Relaxed structures: In8Al

Films of In8Al with (100) faces were cut to different thicknesses. Each has the bulk's composition, and bare surfaces. The in-plane lattice was held at the bulk's, and all atoms relaxed.

The (100) surface of In8Al (I4/mmm), 5.1 Å film, relaxed in r2SCAN:
9
Lattice="10.1548 0 0 0 4.4112 0 0 0 16.4496" pbc="T T F"
In 0 0 6.492
In 3.531 0 6.551
In 6.624 0 6.551
In 1.846 2.206 8.225
Al 5.077 2.206 8.225
In 8.309 2.206 8.225
In 3.531 0 9.898
In 6.624 0 9.898
In 0 0 9.958

The (100) surface of In8Al (I4/mmm), 5.1 Å film, relaxed in PBEsol:
9
Lattice="10.1276 0 0 0 4.3288 0 0 0 16.4496" pbc="T T F"
In 0 0 6.498
In 3.511 0 6.561
In 6.617 0 6.561
In 1.801 2.164 8.225
Al 5.064 2.164 8.225
In 8.326 2.164 8.225
In 3.511 0 9.889
In 6.617 0 9.889
In 0 0 9.952

The (100) surface of In8Al (I4/mmm), 10.1 Å film, relaxed in r2SCAN:
18
Lattice="10.1548 0 0 0 4.4112 0 0 0 21.5131" pbc="T T F"
In 0 0 6.621
In 3.582 0 6.979
In 6.573 0 6.979
In 1.808 2.206 8.185
In 8.347 2.206 8.185
Al 5.077 2.206 8.705
In 0 0 9.805
In 3.449 0 10.116
In 6.706 0 10.116
In 1.628 2.206 11.398
In 8.527 2.206 11.398
In 5.077 2.206 11.708
Al 0 0 12.809
In 3.27 0 13.328
In 6.885 0 13.328
In 1.495 2.206 14.534
In 8.659 2.206 14.534
In 5.077 2.206 14.892

The (100) surface of In8Al (I4/mmm), 10.1 Å film, relaxed in PBEsol:
18
Lattice="10.1276 0 0 0 4.3288 0 0 0 21.5131" pbc="T T F"
In 0 0 6.655
In 3.554 0 6.923
In 6.574 0 6.923
In 1.779 2.164 8.218
In 8.348 2.164 8.218
Al 5.064 2.164 8.632
In 0 0 9.844
In 3.426 0 10.066
In 6.702 0 10.066
In 1.638 2.164 11.447
In 8.49 2.164 11.447
In 5.064 2.164 11.669
Al 0 0 12.881
In 3.284 0 13.295
In 6.843 0 13.295
In 1.51 2.164 14.59
In 8.618 2.164 14.59
In 5.064 2.164 14.858

The (100) surface of In8Al (I4/mmm), 15.2 Å film, relaxed in r2SCAN:
27
Lattice="10.1548 0 0 0 4.4112 0 0 0 26.5766" pbc="T T F"
In 0 0 6.696
In 3.571 0 6.816
In 6.584 0 6.816
In 1.807 2.206 8.219
In 8.348 2.206 8.219
Al 5.077 2.206 8.543
In 0 0 9.947
In 3.414 0 10.004
In 6.741 0 10.004
In 1.6 2.206 11.623
In 8.555 2.206 11.623
In 5.077 2.206 11.654
Al 0 0 13.288
In 3.264 0 13.288
In 6.891 0 13.288
In 5.077 2.206 14.923
In 1.6 2.206 14.954
In 8.555 2.206 14.954
In 0 0 16.63
In 3.414 0 16.573
In 6.741 0 16.573
Al 5.077 2.206 18.034
In 1.807 2.206 18.358
In 8.348 2.206 18.358
In 3.571 0 19.76
In 6.584 0 19.76
In 0 0 19.88

The (100) surface of In8Al (I4/mmm), 15.2 Å film, relaxed in PBEsol:
27
Lattice="10.1276 0 0 0 4.3288 0 0 0 26.5766" pbc="T T F"
In 0 0 6.677
In 3.542 0 6.82
In 6.585 0 6.82
In 1.76 2.164 8.246
In 8.367 2.164 8.246
Al 5.064 2.164 8.526
In 0 0 9.962
In 3.394 0 10.005
In 6.734 0 10.005
In 1.604 2.164 11.63
In 5.064 2.164 11.629
In 8.524 2.164 11.63
Al 0 0 13.288
In 3.294 0 13.288
In 6.833 0 13.288
In 1.604 2.164 14.947
In 5.064 2.164 14.948
In 8.524 2.164 14.947
In 0 0 16.615
In 3.394 0 16.572
In 6.734 0 16.572
Al 5.064 2.164 18.05
In 1.76 2.164 18.331
In 8.367 2.164 18.331
In 3.542 0 19.757
In 6.585 0 19.757
In 0 0 19.9

The (100) surface of In8Al (I4/mmm), 20.3 Å film, relaxed in r2SCAN:
36
Lattice="10.1548 0 0 0 4.4112 0 0 0 31.6401" pbc="T T F"
In 0 0 6.729
In 3.571 0 6.865
In 6.583 0 6.865
In 1.845 2.206 8.247
In 8.31 2.206 8.247
Al 5.077 2.206 8.584
In 0 0 9.947
In 3.453 0 10.064
In 6.702 0 10.064
In 1.612 2.206 11.578
In 8.542 2.206 11.578
In 5.077 2.206 11.715
Al 0 0 13.114
In 3.247 0 13.336
In 6.908 0 13.336
In 1.566 2.206 14.857
In 8.589 2.206 14.857
In 5.077 2.206 14.998
In 0 0 16.642
In 3.512 0 16.783
In 6.643 0 16.783
In 1.83 2.206 18.304
In 8.325 2.206 18.304
Al 5.077 2.206 18.526
In 0 0 19.925
In 3.465 0 20.062
In 6.69 0 20.062
In 1.624 2.206 21.576
In 8.53 2.206 21.576
In 5.077 2.206 21.693
Al 0 0 23.056
In 3.232 0 23.394
In 6.922 0 23.394
In 1.506 2.206 24.775
In 8.649 2.206 24.775
In 5.077 2.206 24.911

The (100) surface of In8Al (I4/mmm), 20.3 Å film, relaxed in PBEsol:
36
Lattice="10.1276 0 0 0 4.3288 0 0 0 31.6401" pbc="T T F"
In 0 0 6.788
In 3.541 0 6.876
In 6.587 0 6.876
In 1.791 2.164 8.303
In 8.337 2.164 8.303
Al 5.064 2.164 8.58
In 0 0 10.01
In 3.419 0 10.067
In 6.709 0 10.067
In 1.625 2.164 11.639
In 8.502 2.164 11.639
In 5.064 2.164 11.695
Al 0 0 13.184
In 3.316 0 13.33
In 6.811 0 13.33
In 1.606 2.164 14.885
In 8.521 2.164 14.885
In 5.064 2.164 15.067
In 0 0 16.573
In 3.458 0 16.755
In 6.67 0 16.755
In 1.748 2.164 18.31
In 8.38 2.164 18.31
Al 5.064 2.164 18.456
In 0 0 19.945
In 3.438 0 20.001
In 6.689 0 20.001
In 1.645 2.164 21.573
In 5.064 2.164 21.63
In 8.483 2.164 21.573
Al 0 0 23.06
In 3.273 0 23.337
In 6.854 0 23.337
In 1.523 2.164 24.764
In 8.605 2.164 24.764
In 5.064 2.164 24.852
